YTaBr4Cl4 (P2)

This crystal was modelled from LuTaCl8 (P2; itself made from HfCl4 by substitution) by replacing Lu by Y, then replacing 50% of the Cl by Br in an ordered pattern.

Method
We optimised the atoms and lattice with plane-wave PBE+D3(BJ) in VASP, keeping the symmetry. We then ran the hybrid HSE06@PBE (GPAW) on the result. For comparison we relaxed it with the machine-learned potential SevenNet-l3i5+D3(BJ).

Computing times, on virtual CPUs of a shared server
Method | k-points | One run
PBE+D3(BJ) (VASP) | 4×3×4 | not given
r2SCAN (GPAW) | 4×3×4 | 15 min on 6 CPUs
HSE06@PBE (GPAW) | 2×2×2 | 1.7 min on 2 CPUs
SevenNet-l3i5+D3(BJ) | n/a | under 1 s on 1 CPU
One run is the wall time to compute the 10-atom cell from scratch, at fixed geometry with those k-points, plus any analysis of its bands, orbitals and charges, which differs between methods.

The formation energy's elemental references include the Br2 molecule.

Structure
The crystal is monoclinic (P2). Its primitive cell in POSCAR format:
YTaBr4Cl4
1.0
6.3677 0 0.3334
0 7.6793 0
-1.7422 0 6.1591
Cl Br Y Ta
4 4 1 1
Direct
0.2983 0.5863 0.2838
0.7017 0.5863 0.7162
0.7021 0.1473 0.7208
0.2979 0.1473 0.2792
0.7806 0.8819 0.2052
0.2194 0.8819 0.7948
0.7629 0.3738 0.2571
0.2371 0.3738 0.7429
0 0.6781 0.5
0.5 0.3432 0.5

Stability
At 0 K, SevenNet-l3i5+D3(BJ) finds no imaginary vibration in a supercell of 80 atoms.

Properties
Property | Method and value
Band gap (eV) | PBE+D3(BJ) gives 1.36, HSE06@PBE gives 2.70
Formation energy (eV/atom) | PBE+D3(BJ) gives −1.627, SevenNet-l3i5+D3(BJ) gives −1.630
Volume per atom (Å³) | PBE+D3(BJ) gives 30.56, SevenNet-l3i5+D3(BJ) gives 30.84
Bulk modulus (GPa) | SevenNet-l3i5+D3(BJ) gives 12

In PBE+D3(BJ) the gap is indirect; the valence edge is mainly Br p; the conduction edge is mainly Ta d. Local-orbital LDA in the program SIESTA disagrees on the volume per atom, giving 27.24 Å³. LDA in the program GPAW disagrees on the volume per atom, giving 27.82 Å³.